Relaxed structures: HfZrSSe3

One point defect at a time was put into HfZrSSe3: Zr-on-Se antisite (site 2 of 3); Hf vacancy. The perfect cell has 24 atoms. Its lattice was held, and the atoms relaxed.

A neutral Zr-on-Se antisite (site 2 of 3) in HfZrSSe3 (P3m1), 24-atom cell, spin-polarized, relaxed in PBE+D3(BJ) (GPAW):
{"group": "P3m1", "cell": {"a": 7.403, "c": 11.941}, "sites": [["Hf", "1c", "2/3", "1/3", 0.0018], ["Hf", "3d", 0.1656, 0.3311, 0.0025], ["S", "1a", 0, 0, 0.385], ["S", "3d", 0.0007, 0.5004, 0.3812], ["Se", "1b", "1/3", "2/3", 0.1323], ["Se", "1b", "1/3", "2/3", 0.6385], ["Se", "3d", 0.3321, 0.1661, 0.1348], ["Se", "3d", 0.3427, 0.1714, 0.6432], ["Se", "3d", 0.5001, 0.0001, 0.8668], ["Zr", "1a", 0, 0, 0.7564], ["Zr", "1c", "2/3", "1/3", 0.4998], ["Zr", "3d", 0.1678, 0.3356, 0.5002]]}

A neutral Hf vacancy in HfZrSSe3 (P3m1), 24-atom cell, spin-polarized, relaxed in PBE+D3(BJ) (GPAW):
{"group": "P3m1", "cell": {"a": 7.403, "c": 11.941}, "sites": [["Hf", "3d", 0.0002, 0.5001, 0.0013], ["S", "1b", "1/3", "2/3", 0.3744], ["S", "3d", 0.3342, 0.1671, 0.3752], ["Se", "1b", "1/3", "2/3", 0.8658], ["Se", "1c", "2/3", "1/3", 0.1364], ["Se", "1c", "2/3", "1/3", 0.6314], ["Se", "3d", 0.1649, 0.3298, 0.1287], ["Se", "3d", 0.1664, 0.3328, 0.6292], ["Se", "3d", 0.3309, 0.1654, 0.8727], ["Zr", "1a", 0, 0, 0.4913], ["Zr", "3d", 0.0002, 0.5001, 0.4923]]}
